Relaxed structures: ScPt

In ScPt, every Pt atom was replaced by Cu, Ru or Ag. Each began in the structure of ScPt, and the atoms and the lattice relaxed within its symmetry.

ScCu (Pm-3m), held on the lattice of ScPt, relaxed in PBEsol:
{"group": "Pm-3m", "cell": {"a": 3.261}, "sites": [["Cu", "1a", 0, 0, 0], ["Sc", "1b", 0.5, 0.5, 0.5]]}

ScCu (Pm-3m), held on the lattice of ScPt, relaxed in r2SCAN:
{"group": "Pm-3m", "cell": {"a": 3.286}, "sites": [["Cu", "1a", 0, 0, 0], ["Sc", "1b", 0.5, 0.5, 0.5]]}
